Relaxed structures: YCo2Ge2

Biaxial strain was applied to YCo2Ge2 in the (001) plane. Positive strain is tensile. The atoms and the rest of the lattice relaxed, so that the only stress is the imposed one.

YCo2Ge2 (I4/mmm), relaxed in LDA (VASP):
{"group": "I4/mmm", "cell": {"a": 3.874, "c": 9.97}, "sites": [["Co", "4d", 0, 0.5, 0.25], ["Ge", "4e", 0, 0, 0.3718], ["Y", "2a", 0, 0, 0]]}

YCo2Ge2 (I4/mmm), relaxed in BEEF-vdW (VASP):
{"group": "I4/mmm", "cell": {"a": 3.965, "c": 10.144}, "sites": [["Co", "4d", 0, 0.5, 0.25], ["Ge", "4e", 0, 0, 0.3727], ["Y", "2a", 0, 0, 0]]}

YCo2Ge2 (I4/mmm), relaxed in AM05 (SIESTA):
{"group": "I4/mmm", "cell": {"a": 3.914, "c": 10.026}, "sites": [["Co", "4d", 0, 0.5, 0.25], ["Ge", "4e", 0, 0, 0.3731], ["Y", "2a", 0, 0, 0]]}

YCo2Ge2 (I4/mmm), -3% biaxial strain in the (001) plane, relaxed in r2SCAN (our DFT code):
{"group": "I4/mmm", "cell": {"a": 3.805, "c": 10.363}, "sites": [["Co", "4d", 0, 0.5, 0.25], ["Ge", "4e", 0, 0, 0.3727], ["Y", "2a", 0, 0, 0]]}

YCo2Ge2 (I4/mmm), -3% biaxial strain in the (001) plane, relaxed in PBEsol (our DFT code):
{"group": "I4/mmm", "cell": {"a": 3.783, "c": 10.313}, "sites": [["Co", "4d", 0, 0.5, 0.25], ["Ge", "4e", 0, 0, 0.3739], ["Y", "2a", 0, 0, 0]]}

YCo2Ge2 (I4/mmm), -3% biaxial strain in the (001) plane, relaxed in LDA (VASP):
{"group": "I4/mmm", "cell": {"a": 3.758, "c": 10.274}, "sites": [["Co", "4d", 0, 0.5, 0.25], ["Ge", "4e", 0, 0, 0.3735], ["Y", "2a", 0, 0, 0]]}

YCo2Ge2 (I4/mmm), -3% biaxial strain in the (001) plane, relaxed in BEEF-vdW (VASP):
{"group": "I4/mmm", "cell": {"a": 3.846, "c": 10.439}, "sites": [["Co", "4d", 0, 0.5, 0.25], ["Ge", "4e", 0, 0, 0.3743], ["Y", "2a", 0, 0, 0]]}

YCo2Ge2 (I4/mmm), -3% biaxial strain in the (001) plane, relaxed in HSE06 (our DFT code):
{"group": "I4/mmm", "cell": {"a": 3.812, "c": 10.224}, "sites": [["Co", "4d", 0, 0.5, 0.25], ["Ge", "4e", 0, 0, 0.3714], ["Y", "2a", 0, 0, 0]]}

YCo2Ge2 (I4/mmm), -1.5% biaxial strain in the (001) plane, relaxed in r2SCAN (our DFT code):
{"group": "I4/mmm", "cell": {"a": 3.864, "c": 10.22}, "sites": [["Co", "4d", 0, 0.5, 0.25], ["Ge", "4e", 0, 0, 0.3722], ["Y", "2a", 0, 0, 0]]}

YCo2Ge2 (I4/mmm), -1.5% biaxial strain in the (001) plane, relaxed in PBEsol (our DFT code):
{"group": "I4/mmm", "cell": {"a": 3.842, "c": 10.167}, "sites": [["Co", "4d", 0, 0.5, 0.25], ["Ge", "4e", 0, 0, 0.3733], ["Y", "2a", 0, 0, 0]]}

YCo2Ge2 (I4/mmm), -1.5% biaxial strain in the (001) plane, relaxed in LDA (VASP):
{"group": "I4/mmm", "cell": {"a": 3.816, "c": 10.122}, "sites": [["Co", "4d", 0, 0.5, 0.25], ["Ge", "4e", 0, 0, 0.3728], ["Y", "2a", 0, 0, 0]]}

YCo2Ge2 (I4/mmm), -1.5% biaxial strain in the (001) plane, relaxed in BEEF-vdW (VASP):
{"group": "I4/mmm", "cell": {"a": 3.905, "c": 10.293}, "sites": [["Co", "4d", 0, 0.5, 0.25], ["Ge", "4e", 0, 0, 0.3737], ["Y", "2a", 0, 0, 0]]}

YCo2Ge2 (I4/mmm), -1.5% biaxial strain in the (001) plane, relaxed in HSE06 (our DFT code):
{"group": "I4/mmm", "cell": {"a": 3.871, "c": 10.092}, "sites": [["Co", "4d", 0, 0.5, 0.25], ["Ge", "4e", 0, 0, 0.3709], ["Y", "2a", 0, 0, 0]]}

YCo2Ge2 (I4/mmm), +1.5% biaxial strain in the (001) plane, relaxed in r2SCAN (our DFT code):
{"group": "I4/mmm", "cell": {"a": 3.982, "c": 9.946}, "sites": [["Co", "4d", 0, 0.5, 0.25], ["Ge", "4e", 0, 0, 0.3705], ["Y", "2a", 0, 0, 0]]}

YCo2Ge2 (I4/mmm), +1.5% biaxial strain in the (001) plane, relaxed in PBEsol (our DFT code):
{"group": "I4/mmm", "cell": {"a": 3.959, "c": 9.872}, "sites": [["Co", "4d", 0, 0.5, 0.25], ["Ge", "4e", 0, 0, 0.371], ["Y", "2a", 0, 0, 0]]}

YCo2Ge2 (I4/mmm), +1.5% biaxial strain in the (001) plane, relaxed in LDA (VASP):
{"group": "I4/mmm", "cell": {"a": 3.932, "c": 9.816}, "sites": [["Co", "4d", 0, 0.5, 0.25], ["Ge", "4e", 0, 0, 0.3705], ["Y", "2a", 0, 0, 0]]}

YCo2Ge2 (I4/mmm), +1.5% biaxial strain in the (001) plane, relaxed in BEEF-vdW (VASP):
{"group": "I4/mmm", "cell": {"a": 4.024, "c": 9.997}, "sites": [["Co", "4d", 0, 0.5, 0.25], ["Ge", "4e", 0, 0, 0.3714], ["Y", "2a", 0, 0, 0]]}

YCo2Ge2 (I4/mmm), +1.5% biaxial strain in the (001) plane, relaxed in HSE06 (our DFT code):
{"group": "I4/mmm", "cell": {"a": 3.989, "c": 9.862}, "sites": [["Co", "4d", 0, 0.5, 0.25], ["Ge", "4e", 0, 0, 0.3695], ["Y", "2a", 0, 0, 0]]}

YCo2Ge2 (I4/mmm), +3% biaxial strain in the (001) plane, relaxed in r2SCAN (our DFT code):
{"group": "I4/mmm", "cell": {"a": 4.041, "c": 9.815}, "sites": [["Co", "4d", 0, 0.5, 0.25], ["Ge", "4e", 0, 0, 0.3693], ["Y", "2a", 0, 0, 0]]}

YCo2Ge2 (I4/mmm), +3% biaxial strain in the (001) plane, relaxed in PBEsol (our DFT code):
{"group": "I4/mmm", "cell": {"a": 4.017, "c": 9.738}, "sites": [["Co", "4d", 0, 0.5, 0.25], ["Ge", "4e", 0, 0, 0.3696], ["Y", "2a", 0, 0, 0]]}

YCo2Ge2 (I4/mmm), +3% biaxial strain in the (001) plane, relaxed in LDA (VASP):
{"group": "I4/mmm", "cell": {"a": 3.99, "c": 9.673}, "sites": [["Co", "4d", 0, 0.5, 0.25], ["Ge", "4e", 0, 0, 0.369], ["Y", "2a", 0, 0, 0]]}

YCo2Ge2 (I4/mmm), +3% biaxial strain in the (001) plane, relaxed in BEEF-vdW (VASP):
{"group": "I4/mmm", "cell": {"a": 4.084, "c": 9.861}, "sites": [["Co", "4d", 0, 0.5, 0.25], ["Ge", "4e", 0, 0, 0.37], ["Y", "2a", 0, 0, 0]]}

YCo2Ge2 (I4/mmm), +3% biaxial strain in the (001) plane, relaxed in HSE06 (our DFT code):
{"group": "I4/mmm", "cell": {"a": 4.047, "c": 9.766}, "sites": [["Co", "4d", 0, 0.5, 0.25], ["Ge", "4e", 0, 0, 0.3689], ["Y", "2a", 0, 0, 0]]}

YCo2Ge2 (I4/mmm), +3% biaxial strain in the (001) plane, relaxed in AM05 (SIESTA):
{"group": "I4/mmm", "cell": {"a": 4.032, "c": 9.745}, "sites": [["Co", "4d", 0, 0.5, 0.25], ["Ge", "4e", 0, 0, 0.3702], ["Y", "2a", 0, 0, 0]]}

YCo2Ge2 (I4/mmm), +3% biaxial strain in the (001) plane, other dimensions held, relaxed in r2SCAN (our DFT code):
{"group": "I4/mmm", "cell": {"a": 4.041, "c": 10.085}, "sites": [["Co", "4d", 0, 0.5, 0.25], ["Ge", "4e", 0, 0, 0.3689], ["Y", "2a", 0, 0, 0]]}

YCo2Ge2 (I4/mmm), +3% biaxial strain in the (001) plane, other dimensions held, relaxed in PBEsol (our DFT code):
{"group": "I4/mmm", "cell": {"a": 4.017, "c": 10.022}, "sites": [["Co", "4d", 0, 0.5, 0.25], ["Ge", "4e", 0, 0, 0.3694], ["Y", "2a", 0, 0, 0]]}

YCo2Ge2 (I4/mmm), +3% biaxial strain in the (001) plane, other dimensions held, relaxed in LDA (VASP):
{"group": "I4/mmm", "cell": {"a": 3.99, "c": 9.97}, "sites": [["Co", "4d", 0, 0.5, 0.25], ["Ge", "4e", 0, 0, 0.3688], ["Y", "2a", 0, 0, 0]]}

YCo2Ge2 (I4/mmm), +3% biaxial strain in the (001) plane, other dimensions held, relaxed in BEEF-vdW (VASP):
{"group": "I4/mmm", "cell": {"a": 4.084, "c": 10.147}, "sites": [["Co", "4d", 0, 0.5, 0.25], ["Ge", "4e", 0, 0, 0.3699], ["Y", "2a", 0, 0, 0]]}

YCo2Ge2 (I4/mmm), +3% biaxial strain in the (001) plane, other dimensions held, relaxed in HSE06 (our DFT code):
{"group": "I4/mmm", "cell": {"a": 4.047, "c": 9.967}, "sites": [["Co", "4d", 0, 0.5, 0.25], ["Ge", "4e", 0, 0, 0.3683], ["Y", "2a", 0, 0, 0]]}
